Sr3Pd2Ge4 (C2/m)

The starting structure is a calculated one from the Alexandria database (agm005597107).

How was it computed?
Structure relaxed by r2SCAN in our DFT code. Relaxed separately: PBEsol (our DFT code) and the machine-learned potential MACE-MPA-0.

Computing times, on virtual CPUs of a shared AMD EPYC server
Method | k-points | One run
r2SCAN (our DFT code) | 9×9×4 | 78 s on 2 CPUs
r2SCAN (VASP) | 9×9×4 | not given
PBEsol (our DFT code) | 9×9×4 | 87 s on 1 CPU
r2SCAN (our DFT code, second run) | 9×9×4 | 92 s on 1 CPU
HSE06 (our DFT code) | 9×9×4 | 4.3 min on 12 CPUs
HISS (our DFT code) | 9×9×4 | 1.7 min on 12 CPUs
MACE-MPA-0 | n/a | under 1 s on 1 CPU
One run is the wall time to compute the 9-atom cell from scratch, at fixed geometry with those k-points, plus any analysis of its bands, orbitals and charges, which differs between methods.

The density of states is a broadened average over interpolated bands, and can be 20% or more from the value at the Fermi level itself.

Where are the atoms?
data_Sr3Pd2Ge4
_symmetry_space_group_name_H-M 'C2/m'
_symmetry_Int_Tables_number 12
_cell_length_a 12.073
_cell_length_b 4.15
_cell_length_c 8.923
_cell_angle_alpha 90
_cell_angle_beta 97.67
_cell_angle_gamma 90
loop_
_atom_site_label
_atom_site_fract_x
_atom_site_fract_y
_atom_site_fract_z
Ge1 0.0527 0 0.3894
Ge2 0.7185 0 0.0627
Sr1 0 0 0
Sr2 0.3309 0 0.3344
Pd1 0.6086 0 0.2783

What does the calculation predict?
Property | Method and value
Formation energy (eV/atom) | r2SCAN gives −0.757, PBEsol gives −0.709, MACE-MPA-0 gives −0.690
Volume per atom (Å³) | r2SCAN gives 24.62, PBEsol gives 23.99, MACE-MPA-0 gives 25.25
Bulk modulus (GPa) | PBEsol gives 61, MACE-MPA-0 gives 51
Density of states at E_F (states/eV per atom) | r2SCAN gives 0.39, PBEsol gives 0.44
Shear modulus (GPa) | PBEsol gives 29, MACE-MPA-0 gives 25
Debye temperature from elasticity (K) | PBEsol gives 254, MACE-MPA-0 gives 241
Highest phonon at Γ (cm⁻¹) | PBEsol gives 249, MACE-MPA-0 gives 200

It has no band gap in r2SCAN. It has none in HSE06 or HISS either.

What is known of its stability?
At 0 K, PBEsol finds no imaginary vibration at the zone centre.